Relaxed structures: TiSn3S7Se

In TiSn3S7Se, one Sn atom in 6 was replaced by Al or Bi. All runs used one cell of 24 atoms, in which the atoms and the lattice relaxed.

Al substituting for Sn in TiSn3S7Se (R3m), 1 in 6, relaxed in r2SCAN (VASP):
24
Lattice="3.7485 -6.4925 0 7.3782 -0.0685 -0.068 3.6031 -2.2481 11.4215" pbc="T T T"
Ti 3.847 -2.107 0.741
S 9.354 -3.256 1.973
S 7.509 -6.666 2.142
S 11.036 -6.614 2.113
S 5.478 -3.149 2.142
Sn 3.684 -4.393 3.549
Sn 1.786 -1.106 3.549
Al 5.551 -1.123 3.505
S 9.268 -5.641 4.919
S 7.245 -2.138 4.919
Se 3.727 -2.177 5.045
S 5.425 -5.525 5.071
Ti 10.958 -6.659 6.245
S 12.773 -7.638 7.723
S 11.017 -4.597 7.723
S 9.274 -7.631 7.755
S 7.337 -4.421 7.79
Sn 9.168 -5.507 9.227
Sn 7.312 -2.292 9.227
Sn 5.509 -5.476 9.266
S 9.121 -3.391 10.712
Se 11.034 -6.614 10.827
S 7.355 -6.442 10.751
S 5.595 -3.395 10.751

Al substituting for Sn in TiSn3S7Se (R3m), 1 in 6, relaxed in PBEsol (GPAW):
24
Lattice="3.7228 -6.448 0 7.3152 -0.0752 -0.0762 3.5599 -2.2434 11.2234" pbc="T T T"
Ti 3.843 -2.08 0.708
S 9.27 -3.245 1.891
S 10.936 -6.582 2.037
S 7.444 -6.597 2.084
S 5.454 -3.151 2.084
Al 5.492 -1.128 3.438
Sn 3.645 -4.364 3.489
Sn 1.765 -1.11 3.489
S 9.149 -5.601 4.848
S 7.169 -2.172 4.848
S 5.391 -5.485 5.016
Se 3.699 -2.163 5.004
Ti 10.857 -6.628 6.111
S 9.171 -7.601 7.591
S 12.672 -7.608 7.551
S 10.915 -4.566 7.551
S 7.269 -4.4 7.615
Sn 9.085 -5.487 9.063
Sn 5.453 -5.449 9.1
Sn 7.236 -2.284 9.063
S 9.071 -3.36 10.538
S 7.283 -6.423 10.592
S 5.524 -3.377 10.592
Se 10.94 -6.58 10.685

Bi substituting for Sn in TiSn3S7Se (R3m), 1 in 6, spin-polarized, relaxed in r2SCAN (VASP):
24
Lattice="3.7214 -6.4456 0 7.554 0.0642 0.048 3.832 -2.0847 11.7128" pbc="T T T"
Ti 3.732 -2.143 0.718
S 7.41 -6.541 2.07
S 5.483 -3.204 2.07
S 11.395 -6.312 2.203
S 9.537 -3.088 2.218
Sn 3.769 -4.286 3.647
Sn 1.894 -1.038 3.647
Bi 5.686 -1.014 3.68
S 5.55 -5.39 5.143
S 9.591 -5.278 5.28
Se 3.69 -2.167 5.306
S 7.667 -1.946 5.28
Ti 11.345 -6.341 6.609
S 9.574 -7.364 8.016
S 13.098 -7.332 8.06
S 11.364 -4.328 8.06
S 7.601 -4.206 8.083
Sn 5.694 -5.307 9.506
Sn 9.441 -5.278 9.53
Sn 7.593 -2.076 9.53
S 7.547 -6.25 11.006
S 5.804 -3.231 11.006
Se 11.317 -6.357 11.124
S 9.339 -3.202 11.052

Bi substituting for Sn in TiSn3S7Se (R3m), 1 in 6, spin-polarized, relaxed in PBEsol (GPAW):
24
Lattice="3.6934 -6.3972 0 7.5252 0.0799 0.103 3.8991 -2.0137 11.4936" pbc="T T T"
Ti 3.76 -2.094 0.748
S 7.386 -6.449 1.992
S 5.495 -3.174 1.992
S 11.412 -6.206 2.179
S 9.507 -3.04 2.235
Sn 3.778 -4.231 3.596
Sn 1.918 -1.01 3.596
Bi 5.695 -0.977 3.628
S 5.564 -5.317 5.087
S 9.539 -5.203 5.27
Se 3.671 -2.145 5.294
S 7.651 -1.932 5.27
Ti 11.271 -6.287 6.473
S 9.552 -7.28 7.909
S 13.089 -7.208 7.916
S 11.382 -4.252 7.916
S 7.657 -4.109 7.905
Sn 5.747 -5.211 9.314
Sn 9.462 -5.183 9.387
Sn 7.629 -2.009 9.387
S 7.562 -6.149 10.836
S 5.843 -3.171 10.836
S 9.412 -3.095 10.882
Se 11.328 -6.254 11.005
